Relaxed structures: SnCu

Films of SnCu with (10-10) faces were cut to different thicknesses. Each has the bulk's composition, and bare surfaces. The in-plane lattice was held at the bulk's, and all atoms relaxed.

SnCu (P63/mmc), relaxed in PBE+D3(BJ) (CP2K):
{"group": "P6_3/mmc", "cell": {"a": 4.172, "c": 5.04}, "sites": [["Cu", "2a", 0, 0, 0], ["Sn", "2c", "1/3", "2/3", 0.25]]}

The (10-10) surface of SnCu (P63/mmc), 3.6 Å film, relaxed in PBEsol (GPAW):
4
Lattice="4.12 0 0 0 4.981 0 0 0 15.3749" pbc="T T F"
Sn 0 1.245 6.784
Cu 2.06 0 7.687
Cu 2.06 2.491 7.687
Sn 0 3.736 8.591

The (10-10) surface of SnCu (P63/mmc), 3.6 Å film, relaxed in PBE+D3(BJ) (CP2K):
4
Lattice="4.1725 0 0 0 5.0389 0 0 0 15.3749" pbc="T T F"
Sn 0 1.26 6.688
Cu 2.086 0 7.687
Cu 2.086 2.519 7.687
Sn 0 3.779 8.687

The (10-10) surface of SnCu (P63/mmc), 7.1 Å film, relaxed in PBEsol (GPAW):
8
Lattice="4.12 0 0 0 4.981 0 0 0 18.9372" pbc="T T F"
Sn 0 1.245 6.764
Cu 2.06 0.008 7.748
Cu 2.06 2.483 7.748
Sn 0 3.736 8.75
Sn 2.06 1.245 10.187
Cu 0 2.498 11.189
Cu 0 4.973 11.189
Sn 2.06 3.736 12.173

The (10-10) surface of SnCu (P63/mmc), 7.1 Å film, relaxed in PBE+D3(BJ) (CP2K):
8
Lattice="4.1725 0 0 0 5.0389 0 0 0 18.9372" pbc="T T F"
Sn 0 1.26 6.629
Cu 2.086 0.009 7.675
Cu 2.086 2.51 7.675
Sn 0 3.779 8.745
Sn 2.086 1.26 10.193
Cu 0 2.529 11.262
Cu 0 5.03 11.262
Sn 2.086 3.779 12.308

The (10-10) surface of SnCu (P63/mmc), 10.7 Å film, relaxed in PBEsol (GPAW):
12
Lattice="4.12 0 0 0 4.981 0 0 0 22.4996" pbc="T T F"
Sn 0 1.245 6.7
Cu 2.06 0.004 7.747
Cu 2.06 2.487 7.747
Sn 0 3.736 8.805
Sn 2.06 1.245 10.111
Cu 0 0 11.25
Cu 0 2.491 11.25
Sn 2.06 3.736 12.389
Sn 0 1.245 13.694
Cu 2.06 2.494 14.752
Cu 2.06 4.977 14.752
Sn 0 3.736 15.799

The (10-10) surface of SnCu (P63/mmc), 14.2 Å film, relaxed in PBEsol (GPAW):
16
Lattice="4.12 0 0 0 4.981 0 0 0 26.0619" pbc="T T F"
Sn 0 1.245 6.686
Cu 2.06 0.001 7.745
Cu 2.06 2.49 7.745
Sn 0 3.736 8.801
Sn 2.06 1.245 10.103
Cu 0 2.503 11.243
Cu 0 4.968 11.243
Sn 2.06 3.736 12.449
Sn 0 1.245 13.613
Cu 2.06 0.013 14.819
Cu 2.06 2.478 14.819
Sn 0 3.736 15.959
Sn 2.06 1.245 17.261
Cu 0 2.491 18.317
Cu 0 4.98 18.317
Sn 2.06 3.736 19.376

The (10-10) surface of SnCu (P63/mmc), 14.2 Å film, relaxed in PBE (VASP):
16
Lattice="4.2001 0 0 0 5.0648 0 0 0 26.0619" pbc="T T F"
Sn 0 1.266 6.593
Cu 2.1 0.003 7.667
Cu 2.1 2.53 7.667
Sn 0 3.799 8.722
Sn 2.1 1.266 10.07
Cu 0 2.548 11.217
Cu 0 5.05 11.217
Sn 2.1 3.799 12.434
Sn 0 1.266 13.628
Cu 2.1 0.015 14.845
Cu 2.1 2.517 14.845
Sn 0 3.799 15.992
Sn 2.1 1.266 17.34
Cu 0 2.535 18.394
Cu 0 5.062 18.394
Sn 2.1 3.799 19.469

The (10-10) surface of SnCu (P63/mmc), 14.2 Å film, relaxed in PBE+D3(BJ) (CP2K):
16
Lattice="4.1725 0 0 0 5.0389 0 0 0 26.0619" pbc="T T F"
Sn 0 1.26 6.507
Cu 2.086 0.002 7.645
Cu 2.086 2.517 7.645
Sn 0 3.779 8.745
Sn 2.086 1.26 10.059
Cu 0 2.533 11.235
Cu 0 5.025 11.235
Sn 2.086 3.779 12.434
Sn 0 1.26 13.628
Cu 2.086 0.014 14.827
Cu 2.086 2.505 14.827
Sn 0 3.779 16.003
Sn 2.086 1.26 17.317
Cu 0 2.522 18.417
Cu 0 5.037 18.417
Sn 2.086 3.779 19.555
